Relaxed structures: Sr2Au

One point defect at a time was put into Sr2Au: Sr vacancy; Au vacancy; Sr interstitial. The perfect cell has 24 atoms. Its lattice was held, and the atoms relaxed.

Sr2Au (Pnnm), relaxed in PBEsol:
{"group": "Pnnm", "cell": {"a": 7.143, "b": 7.454, "c": 4.486}, "sites": [["Au", "2a", 0, 0, 0], ["Sr", "4g", 0.2384, 0.1698, 0.5]]}

A neutral Sr vacancy in Sr2Au (Pnnm), 24-atom cell, relaxed in r2SCAN:
23
Lattice="-7.2559 7.5566 0 -7.2559 -7.5566 0 7.2559 0 9.1058" pbc="T T T"
Sr -9.144 -2.49 0
Au -0.062 -0.056 0
Au -7.25 0 0
Sr -5.317 2.479 0
Sr -9.196 5.062 0
Au -3.635 -3.806 2.284
Sr -5.564 -1.335 2.271
Sr -8.963 1.286 2.275
Sr -1.687 1.318 2.281
Au -3.612 3.808 2.272
Sr -5.53 6.305 2.259
Sr -1.948 -2.465 4.511
Au -7.245 0 4.549
Sr -5.326 2.476 4.507
Sr -5.326 -5.08 4.599
Au 0.011 0 4.557
Sr -1.948 5.092 4.595
Sr -1.687 -6.238 6.825
Au -3.612 -3.749 6.834
Sr -5.53 -1.251 6.847
Sr 1.692 -1.335 6.835
Sr -1.707 1.286 6.831
Au -3.635 3.751 6.822

A neutral Sr vacancy in Sr2Au (Pnnm), 24-atom cell, relaxed in PBEsol:
23
Lattice="-7.1426 7.4545 0 -7.1426 -7.4545 0 7.1426 0 8.9714" pbc="T T T"
Sr -8.954 -2.5 0
Au -7.133 -0.001 0
Au -0.043 -0.009 0
Sr -5.255 2.469 0
Sr -9.017 5.004 0
Au -3.596 -3.769 2.207
Sr -5.452 -1.3 2.235
Sr -8.846 1.25 2.234
Au -3.559 3.762 2.244
Sr -5.422 6.248 2.22
Sr -1.685 1.285 2.257
Sr -1.911 -2.46 4.419
Sr -5.265 -4.994 4.514
Au -7.137 -0.009 4.476
Au 0.005 -0.009 4.496
Sr -5.265 2.461 4.457
Sr -1.911 4.994 4.553
Sr -1.685 -6.169 6.715
Au -3.559 -3.693 6.727
Sr 1.691 -1.3 6.736
Sr -1.704 1.25 6.737
Sr -5.422 -1.206 6.751
Au -3.596 3.686 6.764

A neutral Au vacancy in Sr2Au (Pnnm), 24-atom cell, relaxed in r2SCAN:
{"group": "C2/m", "cell": {"a": 14.512, "b": 18.212, "c": 10.476, "beta": 133.84}, "sites": [["Au", "2b", 0, 0.5, 0], ["Au", "4g", 0, 0.2475, 0], ["Au", "4h", 0, 0.1257, 0.5], ["Au", "4h", 0, 0.376, 0.5], ["Sr", "4i", 0.2024, 0.5, 0.6709], ["Sr", "4i", 0.2034, 0, 0.6717], ["Sr", "8j", 0.0314, 0.1249, 0.8258], ["Sr", "8j", 0.0322, 0.3745, 0.8287], ["Sr", "8j", 0.2039, 0.2511, 0.6724]]}

A neutral Au vacancy in Sr2Au (Pnnm), 24-atom cell, relaxed in PBEsol:
{"group": "C2/m", "cell": {"a": 14.285, "b": 17.943, "c": 10.324, "beta": 133.78}, "sites": [["Au", "2b", 0, 0.5, 0], ["Au", "4g", 0, 0.2471, 0], ["Au", "4h", 0, 0.1256, 0.5], ["Au", "4h", 0, 0.3763, 0.5], ["Sr", "4i", 0.2029, 0.5, 0.669], ["Sr", "4i", 0.2038, 0, 0.6697], ["Sr", "8j", 0.0334, 0.1242, 0.8277], ["Sr", "8j", 0.0349, 0.3744, 0.8314], ["Sr", "8j", 0.204, 0.2511, 0.6703]]}

A neutral Sr interstitial in Sr2Au (Pnnm), 24-atom cell, relaxed in r2SCAN:
{"group": "C2", "cell": {"a": 14.512, "b": 18.212, "c": 10.476, "beta": 133.84}, "sites": [["Au", "4c", 0.2242, 0.1095, 0.4967], ["Au", "4c", 0.2243, 0.3654, 0.4902], ["Au", "4c", 0.2337, 0.006, 0.9656], ["Au", "4c", 0.234, 0.7516, 0.9578], ["Sr", "2b", 0, 0.0604, 0.5], ["Sr", "4c", 0.033, 0.2365, 0.2743], ["Sr", "4c", 0.0452, 0.5011, 0.3005], ["Sr", "4c", 0.0525, 0.9735, 0.2432], ["Sr", "4c", 0.0662, 0.7464, 0.3475], ["Sr", "4c", 0.1882, 0.6405, 0.1328], ["Sr", "4c", 0.2234, 0.3678, 0.7888], ["Sr", "4c", 0.2396, 0.3818, 0.206], ["Sr", "4c", 0.2457, 0.1168, 0.2027]]}

A neutral Sr interstitial in Sr2Au (Pnnm), 24-atom cell, relaxed in PBEsol:
{"group": "C2", "cell": {"a": 14.285, "b": 17.943, "c": 10.324, "beta": 133.78}, "sites": [["Au", "4c", 0.2198, 0.3646, 0.4887], ["Au", "4c", 0.223, 0.1084, 0.4959], ["Au", "4c", 0.2313, 0.7523, 0.952], ["Au", "4c", 0.2321, 0.0075, 0.9614], ["Sr", "2b", 0, 0.0597, 0.5], ["Sr", "4c", 0.0302, 0.2348, 0.2673], ["Sr", "4c", 0.0436, 0.5021, 0.2955], ["Sr", "4c", 0.053, 0.9713, 0.2421], ["Sr", "4c", 0.0689, 0.7457, 0.3526], ["Sr", "4c", 0.1878, 0.6432, 0.1331], ["Sr", "4c", 0.2187, 0.3691, 0.7875], ["Sr", "4c", 0.2398, 0.3826, 0.2088], ["Sr", "4c", 0.2476, 0.1156, 0.2059]]}
